Relaxed structures: WMoN2

One point defect at a time was put into WMoN2: N vacancy (site 3 of 4); W vacancy (site 1 of 2). The perfect cell has 32 atoms. Its lattice was held, and the atoms relaxed.

A neutral N vacancy (site 3 of 4) in WMoN2 (P3m1), 32-atom cell, relaxed in PBEsol (Quantum ESPRESSO):
{"group": "P3m1", "cell": {"a": 5.665, "c": 11.398}, "sites": [["Mo", "1c", "2/3", "1/3", 0.7517], ["Mo", "1c", "2/3", "1/3", 0.9967], ["Mo", "3d", 0.166, 0.332, 0.9976], ["Mo", "3d", 0.167, 0.334, 0.7532], ["N", "1a", 0, 0, 0.6346], ["N", "1b", "1/3", "2/3", 0.1288], ["N", "1b", "1/3", "2/3", 0.3704], ["N", "3d", 0.0017, 0.5008, 0.872], ["N", "3d", 0.3315, 0.1657, 0.1282], ["N", "3d", 0.3336, 0.1668, 0.3687], ["N", "3d", 0.5015, 0.0029, 0.6285], ["W", "1c", "2/3", "1/3", 0.2474], ["W", "1c", "2/3", "1/3", 0.5013], ["W", "3d", 0.1661, 0.3323, 0.5025], ["W", "3d", 0.1666, 0.3332, 0.2482]]}

A neutral W vacancy (site 1 of 2) in WMoN2 (P3m1), 32-atom cell, relaxed in PBEsol (Quantum ESPRESSO):
{"group": "P3m1", "cell": {"a": 5.665, "c": 11.398}, "sites": [["Mo", "1a", 0, 0, 0.0138], ["Mo", "1a", 0, 0, 0.7516], ["Mo", "3d", 0.0011, 0.5006, 0.001], ["Mo", "3d", 0.5006, 0.0013, 0.7514], ["N", "1b", "1/3", "2/3", 0.6272], ["N", "1b", "1/3", "2/3", 0.8712], ["N", "1c", "2/3", "1/3", 0.1324], ["N", "1c", "2/3", "1/3", 0.3654], ["N", "3d", 0.1668, 0.3335, 0.127], ["N", "3d", 0.1674, 0.3348, 0.3729], ["N", "3d", 0.3329, 0.1665, 0.6303], ["N", "3d", 0.3338, 0.1669, 0.8703], ["W", "1a", 0, 0, 0.4871], ["W", "3d", 0.0029, 0.5014, 0.2484], ["W", "3d", 0.501, 0.002, 0.4995]]}
